Crystal record: BaSr3Rh4Co4Sn8 (I4mm)

BaSr3Rh4Co4Sn8 was built from BaRhIrSn2 (P4/nmm) by replacing Ir by Co, then replacing 75% of the Ba by Sr in an ordered pattern.

The geometry is from r2SCAN (our DFT code, 500 eV cutoff) under symmetry constraints. Values from the hybrid HSE06 (our DFT code), PBEsol (our DFT code) and the machine-learned potential PET-OMat-S follow a separate relaxation.

Computing times, on virtual CPUs of a shared AMD EPYC server
Method | k-points | One run
r2SCAN (our DFT code) | 5×5×5 | 2.3 min on 2 CPUs
r2SCAN (VASP) | 5×5×5 | not given
PBEsol (our DFT code) | 5×5×5 | 2.4 min on 1 CPU
r2SCAN+rVV10 (our DFT code) | 5×5×5 | 67 s on 2 CPUs
HISS (our DFT code) | 5×5×5 | 1.9 min on 16 CPUs
HSE06 (our DFT code) | 5×5×5 | 87 s on 16 CPUs
PET-OMat-S | n/a | under 1 s on 1 CPU
One run is the wall time to compute the 20-atom cell from scratch, at fixed geometry with those k-points, plus any analysis of its bands, orbitals and charges, which differs between methods.

The properties listed below are for a state with no moment on Co. HSE06 tends to make a metal's bands too wide and its moments too large, so a GGA is often nearer to measurement. The density of states is a broadened average over interpolated bands, and can be 20% or more from the value at the Fermi level itself.

data_BaSr3Rh4Co4Sn8
_symmetry_space_group_name_H-M 'I4mm'
_symmetry_Int_Tables_number 107
_cell_length_a 6.413
_cell_length_b 6.413
_cell_length_c 20.823
_cell_angle_alpha 90
_cell_angle_beta 90
_cell_angle_gamma 90
loop_
_atom_site_label
_atom_site_fract_x
_atom_site_fract_y
_atom_site_fract_z
Rh1 0.2533 0.2533 0.2513
Sn1 0.2473 0.2473 0.4985
Sn2 0 0.5 0.1851
Sn3 0 0 0.3152
Sn4 0 0 0.8188
Sr1 0 0.5 0.3727
Sr2 0 0 0.6272
Ba1 0 0 0.126
Co1 0 0.5 0.0608
Co2 0 0 0.4365
Co3 0 0 0.9398

Method | Formation energy (eV/atom) | Volume per atom (Å³) | Bulk modulus (GPa) | Density of states within 0.4 eV of E_F (states/eV per atom)
r2SCAN | −0.363 | 21.41 | n/a | 0.74
HSE06 | −0.316 | 21.15 | n/a | 0.50
PBEsol | −0.416 | 20.87 | n/a | 0.77
PET-OMat-S | −0.391 | 21.95 | 78 | n/a

It has no band gap in r2SCAN. It has none in HISS or HSE06 either.

At 0 K, PBEsol finds no imaginary vibration at the zone centre.